ZnGeF6 (P-31c)

ZnGeF6 was modelled from MgTiF6 (P-31c) by replacing Ti by Ge, then replacing Mg by Zn.

Method
The geometry is from r2SCAN (VASP, 520 eV cutoff) under symmetry constraints. Single-point runs followed with the hybrid HSE06 (VASP). Values from PBEsol (GPAW) follow a separate relaxation.

Computing times, on virtual CPUs of a shared AMD EPYC server
Method | k-points | One run
r2SCAN (VASP) | 6×6×3 | not given
PBEsol (GPAW) | 6×6×3 | 4.7 min on 2 CPUs
GLLB-SC (GPAW) | 6×6×3 | 3.8 min on 2 CPUs
SCAN (VASP) | 6×6×3 | not given
HSEsol (VASP) | 3×3×2 | not given
HSE06 (VASP) | 3×3×2 | not given
HSE06+BSE (VASP) | 4×4×2 | not given
One run is the wall time to compute the 16-atom cell from scratch, at fixed geometry with those k-points, plus any analysis of its bands, orbitals and charges, which differs between methods. Semilocal runs correct the energies, forces and stresses of HSEsol (VASP) and HSE06 (VASP) for a coarse k-mesh, and a single run's time leaves them out. The time of a method with +BSE in its name includes its semilocal bands and screening, but not the run whose gap it borrows.

Optical values are for the mean permittivity over polarisations, from direct transitions, broadened by 0.1 eV or more, and lack excitons, local fields and phonons. They have a k-mesh of their own (10×10×6), which can leave them a few per cent off. For HSE06 they come from the transitions of r2SCAN, all moved by the difference between the direct gaps, which can jump by a few tenths of an eV where that gap changes its k-point or its bands. The onset of absorption is not the band gap. In tests on known crystals, it was typically 23% too low in PBEsol and 8% too low in r2SCAN, but 9% too high with the hybrid HSE06. In tests on transparent crystals, the index at 589 nm was typically 11% too high in PBEsol and 6% too high in r2SCAN, and 3 or 4% off with the hybrid HSE06. The HSE06 k-mesh is coarse, which can put its gap about 0.05 eV off.

Properties
Property | r2SCAN | HSE06 | PBEsol
Band gap (eV) | 5.34 | 7.05 | 4.28
Formation energy (eV/atom) | −2.644 | n/a | −2.395
Volume per atom (Å³) | 11.46 | n/a | 11.64
Onset of strong absorption (10 per μm), in eV | 6.65 | 8.22 | 5.56
Reflectance at 589 nm (%) | 3.8 | 3.2 | 4.8
Refractive index at 589 nm | 1.48 | 1.43 | 1.56

In r2SCAN the valence edge is mainly F p and Zn d; the conduction edge is mainly Ge s, Zn s and F s. Excitons were added by the Bethe-Salpeter equation (HSE06+BSE, in VASP), on PBEsol bands moved rigidly to the gap of HSE06. In tests, such excitons' binding energies lay up to 35% above those of published calculations. The ions are held still. In a polar crystal their screening weakens the real binding, at times severalfold if it is well under 1 eV. The equation's k-mesh and limited bands can put its refractive index 5% off, or 10% near the absorption edge. HSE06's gap is often 1 to 3 eV too narrow in a wide-gap crystal, and about 1 eV in a thin film, which puts the excitons too low by as much, and an index up to 15% too high. In HSE06+BSE, the lowest direct exciton's binding energy is 1.48 eV and the mean refractive index at 589 nm is 1.57. The binding energy counts from the smallest direct gap, and that exciton is dark or weak.

Stability
At 0 K, the machine-learned potential PET-MAD-S 1.6 finds no imaginary vibration in a supercell of 64 atoms.

Structure
The crystal is trigonal (P-31c). Its primitive cell in extended XYZ format, in Å:
16
Lattice="0 4.1901 2.4191 0 -4.1901 2.4191 9.0477 0 0" pbc="T T T"
F 1.049 -1.24 0.797
F 7.999 1.24 4.041
F 1.049 -0.07 3.366
F 7.999 0.07 1.473
F 1.049 -2.88 3.095
F 7.999 2.88 1.743
F 3.475 -1.24 4.041
F 5.573 1.24 0.797
F 3.475 -0.07 1.473
F 5.573 0.07 3.366
F 3.475 -2.88 1.743
F 5.573 2.88 3.095
Zn 2.262 -1.397 2.419
Zn 6.786 1.397 2.419
Ge 0 0 0
Ge 4.524 0 0